Relaxed structures: Pb2TiTaO6

A uniaxial stress strained Pb2TiTaO6 along [100]. Positive strain is tensile. The atoms and the rest of the lattice relaxed, so that the only stress is the imposed one.

Pb2TiTaO6 (P4/mmm), -1% uniaxial strain along [100], spin-polarized, relaxed in PBEsol (VASP):
{"group": "Pmmm", "cell": {"a": 3.949, "b": 3.999, "c": 8.008}, "sites": [["O", "1b", 0.5, 0, 0], ["O", "1d", 0.5, 0, 0.5], ["O", "1e", 0, 0.5, 0], ["O", "1g", 0, 0.5, 0.5], ["O", "2q", 0, 0, 0.25], ["Pb", "2t", 0.5, 0.5, 0.2734], ["Ta", "1a", 0, 0, 0], ["Ti", "1c", 0, 0, 0.5]]}

Pb2TiTaO6 (P4/mmm), -0.5% uniaxial strain along [100], spin-polarized, relaxed in PBEsol (VASP):
{"group": "Pmmm", "cell": {"a": 3.969, "b": 3.994, "c": 7.997}, "sites": [["O", "1b", 0.5, 0, 0], ["O", "1d", 0.5, 0, 0.5], ["O", "1e", 0, 0.5, 0], ["O", "1g", 0, 0.5, 0.5], ["O", "2q", 0, 0, 0.25], ["Pb", "2t", 0.5, 0.5, 0.2734], ["Ta", "1a", 0, 0, 0], ["Ti", "1c", 0, 0, 0.5]]}

Pb2TiTaO6 (P4/mmm), +0.5% uniaxial strain along [100], spin-polarized, relaxed in PBEsol (VASP):
{"group": "Pmmm", "cell": {"a": 3.984, "b": 4.009, "c": 7.976}, "sites": [["O", "1b", 0.5, 0, 0], ["O", "1d", 0.5, 0, 0.5], ["O", "1e", 0, 0.5, 0], ["O", "1g", 0, 0.5, 0.5], ["O", "2q", 0, 0, 0.2501], ["Pb", "2t", 0.5, 0.5, 0.2734], ["Ta", "1a", 0, 0, 0], ["Ti", "1c", 0, 0, 0.5]]}

Pb2TiTaO6 (P4/mmm), +1% uniaxial strain along [100], spin-polarized, relaxed in PBEsol (VASP):
{"group": "Pmmm", "cell": {"a": 3.98, "b": 4.029, "c": 7.966}, "sites": [["O", "1b", 0.5, 0, 0], ["O", "1d", 0.5, 0, 0.5], ["O", "1e", 0, 0.5, 0], ["O", "1g", 0, 0.5, 0.5], ["O", "2q", 0, 0, 0.2502], ["Pb", "2t", 0.5, 0.5, 0.2733], ["Ta", "1a", 0, 0, 0], ["Ti", "1c", 0, 0, 0.5]]}

Pb2TiTaO6 (P4/mmm), +1% uniaxial strain along [100], other dimensions held, spin-polarized, relaxed in PBEsol (VASP):
{"group": "Pmmm", "cell": {"a": 3.989, "b": 4.029, "c": 7.987}, "sites": [["O", "1b", 0.5, 0, 0], ["O", "1d", 0.5, 0, 0.5], ["O", "1e", 0, 0.5, 0], ["O", "1g", 0, 0.5, 0.5], ["O", "2q", 0, 0, 0.25], ["Pb", "2t", 0.5, 0.5, 0.2736], ["Ta", "1a", 0, 0, 0], ["Ti", "1c", 0, 0, 0.5]]}
